Relaxed structures: Au12Sn3Sb

In Au12Sn3Sb, every Sn atom was replaced by In, Pb or Bi. Each began in the structure of Au12Sn3Sb, and the atoms and the lattice relaxed within its symmetry.

Au12Sn3Sb (Fmm2), relaxed in r2SCAN (VASP):
{"group": "Fmm2", "cell": {"a": 10.486, "b": 11.783, "c": 10.007}, "sites": [["Au", "8c", 0, 0.126, 0.0733], ["Au", "8c", 0, 0.1286, 0.5759], ["Au", "8c", 0, 0.2486, 0.824], ["Au", "8d", 0.2496, 0, 0.6745], ["Au", "16e", 0.2492, 0.1237, 0.9252], ["Sb", "4a", 0, 0, 0.3323], ["Sn", "4a", 0, 0, 0.8276], ["Sn", "8b", 0.25, 0.25, 0.1717]]}

Au12In3Sb (Fmm2), relaxed in PBEsol (VASP):
{"group": "Fmm2", "cell": {"a": 9.436, "b": 12.082, "c": 10.191}, "sites": [["Au", "8c", 0, 0.1227, 0.4162], ["Au", "8c", 0, 0.1326, 0.9184], ["Au", "8c", 0, 0.2477, 0.6673], ["Au", "8d", 0.2403, 0, 0.8356], ["Au", "16e", 0.2472, 0.1253, 0.5822], ["In", "4a", 0, 0, 0.6655], ["In", "8b", 0.25, 0.25, 0.3332], ["Sb", "4a", 0, 0, 0.1643]]}

Au12Pb3Sb (Fmm2), relaxed in PBEsol (VASP):
{"group": "Fmm2", "cell": {"a": 9.098, "b": 11.449, "c": 12.388}, "sites": [["Au", "8c", 0, 0.1237, 0.0722], ["Au", "8c", 0, 0.1284, 0.5664], ["Au", "8c", 0, 0.2446, 0.868], ["Au", "8d", 0.2448, 0, 0.6352], ["Au", "16e", 0.2496, 0.1228, 0.9302], ["Pb", "4a", 0, 0, 0.3036], ["Pb", "8b", 0.25, 0.25, 0.1991], ["Sb", "4a", 0, 0, 0.7938]]}

Au12Bi3Sb (Fmm2), relaxed in PBEsol (VASP):
{"group": "Fmm2", "cell": {"a": 9.175, "b": 11.677, "c": 11.958}, "sites": [["Au", "8c", 0, 0.1237, 0.0736], ["Au", "8c", 0, 0.1276, 0.5704], ["Au", "8c", 0, 0.2456, 0.8656], ["Au", "8d", 0.2459, 0, 0.6366], ["Au", "16e", 0.2493, 0.1232, 0.9275], ["Bi", "4a", 0, 0, 0.3082], ["Bi", "8b", 0.25, 0.25, 0.1946], ["Sb", "4a", 0, 0, 0.8003]]}

Au12Bi3Sb (Fmm2), held on the lattice of Au12Sn3Sb, relaxed in r2SCAN (VASP):
{"group": "Fmm2", "cell": {"a": 10.483, "b": 11.783, "c": 10.008}, "sites": [["Au", "8c", 0, 0.1266, 0.5679], ["Au", "8c", 0, 0.1291, 0.0748], ["Au", "8c", 0, 0.2489, 0.3281], ["Au", "8d", 0.2386, 0, 0.1755], ["Au", "16e", 0.2486, 0.1201, 0.9284], ["Bi", "4a", 0, 0, 0.8191], ["Bi", "8b", 0.25, 0.25, 0.1753], ["Sb", "4a", 0, 0, 0.3241]]}

Au12Bi3Sb (Fmm2), held on the lattice of Au12Sn3Sb, relaxed in PBEsol (VASP) (doubtful: it relaxed to a cell whose proportions differ from the given one's by over 8%):
{"group": "Fmm2", "cell": {"a": 9.842, "b": 11.786, "c": 10.233}, "sites": [["Au", "8c", 0, 0.1232, 0.924], ["Au", "8c", 0, 0.1271, 0.4201], ["Au", "8c", 0, 0.2481, 0.1563], ["Au", "8d", 0.2456, 0, 0.3402], ["Au", "16e", 0.2482, 0.1221, 0.0786], ["Bi", "4a", 0, 0, 0.676], ["Bi", "8b", 0.25, 0.25, 0.325], ["Sb", "4a", 0, 0, 0.1783]]}
